Crystal record: Cr2Ta2C3 (C2/m)

The starting structure is a calculated one from the Alexandria database (agm005551579).

How was it computed?
We optimised the atoms and lattice with plane-wave r2SCAN in our DFT code, keeping the symmetry. For comparison we relaxed it with the hybrid HSE06 (our DFT code), PBEsol (our DFT code) and the machine-learned potential SevenNet-l3i5.

Computing times, on virtual CPUs of a shared AMD EPYC server
Method | k-points | One run
r2SCAN (our DFT code) | 14×14×8 | 2.2 min on 1 CPU
PBEsol (our DFT code) | 14×14×8 | 83 s on 1 CPU
MS-PBEl (VASP) | 14×14×8 | not given
r2SCAN+rVV10 (our DFT code) | 14×14×8 | 79 s on 1 CPU
HSE06 (our DFT code) | 11×11×7 | 43 s on 8 CPUs
HISS (our DFT code) | 11×11×7 | 44 s on 8 CPUs
SevenNet-l3i5 | n/a | under 1 s on 1 CPU
PBEsol+DMFT (w2dynamics) | 12×8×12 | not given
One run is the wall time to compute the 7-atom cell from scratch, at fixed geometry with those k-points, plus any analysis of its bands, orbitals and charges, which differs between methods. DMFT's k-points and times are for primitive cells, which can have fewer atoms, and one run covers its bands and all the iterations of its loop.

The properties listed below are for a state with no moment on Cr. The formation energy's elemental references include diamond-cubic C. HSE06 tends to make a metal's bands too wide and its moments too large, so a GGA is often nearer to measurement. The density of states is a broadened average over interpolated bands, and can be 20% or more from the value at the Fermi level itself. The k-mesh alone can make changes of about 3% in the density of states, so its trend here is hardly resolved.

Where are the atoms?
The crystal is monoclinic (C2/m). Its primitive cell in extended XYZ format, in Å:
7
Lattice="4.4971 2.539 -1.5093 4.4971 2.539 1.5093 0.8945 -5.0703 0" pbc="T T T"
C 0 0 0
C 2.849 -2.549 0
C 7.04 2.557 0
Cr 1.715 -0.934 0
Cr 8.173 0.942 0
Ta 3.651 1.152 0
Ta 6.238 -1.144 0

What is known of its stability?
At 0 K, r2SCAN finds no imaginary vibration at the zone centre.

What does the calculation predict?
Property | r2SCAN | HSE06 | PBEsol | SevenNet-l3i5
Formation energy (eV/atom) | −0.421 | −0.185 | −0.479 | −0.320
Volume per atom (Å³) | 10.81 | 10.66 | 10.65 | 10.94
Bulk modulus (GPa) | n/a | 277 | 269 | 240
Density of states at E_F (states/eV per atom) | 0.46 | 0.25 | 0.48 | n/a
Shear modulus (GPa) | n/a | 180 | 173 | 83
Debye temperature from elasticity (K) | n/a | 601 | 590 | 417
Highest phonon at Γ (cm⁻¹) | 764 | 771 | 780 | 696

It has no band gap in r2SCAN, and the states at the Fermi level are mainly Cr d. It has none in HSE06 or HISS either. Dynamical mean-field theory (PBEsol+DMFT in w2dynamics; U = 4.5 eV and J = 0.7 eV on Cr d) describes the paramagnet at 600 K. Such results depend on U and J. The paramagnet is a Fermi liquid. It has a mass enhancement of 1.2 and no large unscreened d moment.